PrIrPt (Imma)

This crystal was modelled from LaIrPt (Imma) by replacing La by Pr.

Structure relaxed by PBEsol in our DFT code. Also run on that structure: r2SCAN+SOC (VASP). Relaxed separately: the machine-learned potential SevenNet-l3i5.

Computing times, on virtual CPUs of a shared AMD EPYC server
Method | k-points | One run
PBEsol (our DFT code) | 9×9×9 | 86 s on 6 CPUs
r2SCAN (our DFT code) | 9×9×9 | 1.7 min on 6 CPUs
MS-PBEl (VASP) | 9×9×9 | not given
r2SCAN+SOC (VASP) | 9×9×9 | not given
SevenNet-l3i5 | n/a | under 1 s on 1 CPU
One run is the wall time to compute the 6-atom cell from scratch, at fixed geometry with those k-points, plus any analysis of its bands, orbitals and charges, which differs between methods.

PBEsol: Without U the 4f levels lie too near the Fermi level. r2SCAN+SOC: Without U the 4f levels lie too near the Fermi level; the spins' axis needn't be the easy one; such a functional's orbital moments tend to be too small, by 30 to 50% in metallic Fe and Co and several times over in CoO; the orbital moments and any gap depend on which of an open shell's states the run finds, which needn't be the lowest. Bulk PrIrPt was computed with parallel spins. At its relaxed geometry under PBEsol, the lower of two antiparallel starts ends about 25 meV per magnetic atom higher, and no other order was tried.

The crystal is orthorhombic (Imma). Its primitive cell in extended XYZ format, in Å:
6
Lattice="-2.6596 2.6919 3.7972 2.6596 -2.6919 3.7972 2.6596 2.6919 -3.7972" pbc="T T T"
Pr 2.66 1.346 0.971
Pr 0 1.346 2.827
Ir 0 2.692 0
Ir 0 0 0
Pt 1.33 -1.346 1.899
Pt 1.33 1.346 -1.899

Property | Method and value
Formation energy (eV/atom) | PBEsol gives −0.868, SevenNet-l3i5 gives −0.820
Spin moment per atom (μB) | PBEsol gives 0.68, r2SCAN+SOC gives 0.74
Volume per atom (Å³) | PBEsol gives 18.12, SevenNet-l3i5 gives 19.59
Bulk modulus (GPa) | SevenNet-l3i5 gives 163

It has no band gap in PBEsol, and the states at the Fermi level are mainly Pr f. The hybrid HSE06 in our DFT code has no result, as its electronic state failed the program's own checks.

At 0 K, PBEsol finds no imaginary vibration at the zone centre.